Relaxed structures: ThS

Films of ThS with (110) faces were cut to different thicknesses. Each has the bulk's composition, and bare surfaces. The in-plane lattice was held at the bulk's, and all atoms relaxed.

ThS (Fm-3m), relaxed in LDA (our DFT code):
{"group": "Fm-3m", "cell": {"a": 5.628}, "sites": [["S", "4a", 0, 0, 0], ["Th", "4b", 0, 0, 0.5]]}

The (110) surface of ThS (Fm-3m), 4.0 Å film, relaxed in r2SCAN (our DFT code):
4
Lattice="4.0477 0 0 0 5.7244 0 0 0 14.9996" pbc="T T F"
S 2.024 2.862 6.246
Th 2.024 0 6.754
Th 0 2.862 8.246
S 0 0 8.753

The (110) surface of ThS (Fm-3m), 4.0 Å film, relaxed in PBEsol (VASP):
4
Lattice="3.9999 0 0 0 5.6566 0 0 0 14.9996" pbc="T T F"
S 2 2.828 6.275
Th 2 0 6.746
Th 0 2.828 8.254
S 0 0 8.725

The (110) surface of ThS (Fm-3m), 4.0 Å film, relaxed in LDA (our DFT code):
4
Lattice="3.9799 0 0 0 5.6284 0 0 0 14.9996" pbc="T T F"
S 1.99 2.814 6.313
Th 1.99 0 6.729
Th 0 2.814 8.271
S 0 0 8.687

The (110) surface of ThS (Fm-3m), 6.0 Å film, relaxed in r2SCAN (our DFT code):
6
Lattice="4.0477 0 0 0 5.7244 0 0 0 16.9993" pbc="T T F"
S 2.024 2.862 6.423
Th 2.024 0 6.663
S 0 0 8.5
Th 0 2.862 8.5
Th 2.024 0 10.336
S 2.024 2.862 10.576

The (110) surface of ThS (Fm-3m), 6.0 Å film, relaxed in PBEsol (VASP):
6
Lattice="3.9999 0 0 0 5.6566 0 0 0 16.9993" pbc="T T F"
S 2 2.828 6.429
Th 2 0 6.683
S 0 0 8.5
Th 0 2.828 8.5
Th 2 0 10.316
S 2 2.828 10.57

The (110) surface of ThS (Fm-3m), 6.0 Å film, relaxed in LDA (our DFT code):
6
Lattice="3.9799 0 0 0 5.6284 0 0 0 16.9993" pbc="T T F"
S 1.99 2.814 6.451
Th 1.99 0 6.689
S 0 0 8.5
Th 0 2.814 8.5
Th 1.99 0 10.31
S 1.99 2.814 10.548

The (110) surface of ThS (Fm-3m), 8.0 Å film, relaxed in r2SCAN (our DFT code):
8
Lattice="4.0477 0 0 0 5.7244 0 0 0 18.9989" pbc="T T F"
S 2.024 2.862 6.415
Th 2.024 0 6.592
S 0 0 8.497
Th 0 2.862 8.475
Th 2.024 0 10.524
S 2.024 2.862 10.502
Th 0 2.862 12.407
S 0 0 12.584

The (110) surface of ThS (Fm-3m), 8.0 Å film, relaxed in PBEsol (VASP):
8
Lattice="3.9999 0 0 0 5.6566 0 0 0 18.9989" pbc="T T F"
S 2 2.828 6.419
Th 2 0 6.661
S 0 0 8.531
Th 0 2.828 8.468
Th 2 0 10.531
S 2 2.828 10.467
Th 0 2.828 12.338
S 0 0 12.58

The (110) surface of ThS (Fm-3m), 8.0 Å film, relaxed in LDA (our DFT code):
8
Lattice="3.9799 0 0 0 5.6284 0 0 0 18.9989" pbc="T T F"
S 1.99 2.814 6.452
Th 1.99 0 6.666
S 0 0 8.527
Th 0 2.814 8.485
Th 1.99 0 10.514
S 1.99 2.814 10.472
Th 0 2.814 12.333
S 0 0 12.546

The (110) surface of ThS (Fm-3m), 10.0 Å film, relaxed in r2SCAN (our DFT code):
10
Lattice="4.0477 0 0 0 5.7244 0 0 0 20.9986" pbc="T T F"
S 2.024 2.862 6.342
Th 2.024 0 6.596
Th 0 2.862 8.389
S 0 0 8.502
Th 2.024 0 10.499
S 2.024 2.862 10.499
S 0 0 12.497
Th 0 2.862 12.609
Th 2.024 0 14.402
S 2.024 2.862 14.657

The (110) surface of ThS (Fm-3m), 10.0 Å film, relaxed in PBEsol (VASP):
10
Lattice="3.9999 0 0 0 5.6566 0 0 0 20.9986" pbc="T T F"
S 2 2.828 6.378
Th 2 0 6.652
Th 0 2.828 8.422
S 0 0 8.524
Th 2 0 10.499
S 2 2.828 10.499
S 0 0 12.475
Th 0 2.828 12.576
Th 2 0 14.346
S 2 2.828 14.621

The (110) surface of ThS (Fm-3m), 10.0 Å film, relaxed in LDA (our DFT code):
10
Lattice="3.9799 0 0 0 5.6284 0 0 0 20.9986" pbc="T T F"
S 1.99 2.814 6.417
Th 1.99 0 6.665
Th 0 2.814 8.443
S 0 0 8.529
Th 1.99 0 10.499
S 1.99 2.814 10.499
S 0 0 12.469
Th 0 2.814 12.555
Th 1.99 0 14.334
S 1.99 2.814 14.582
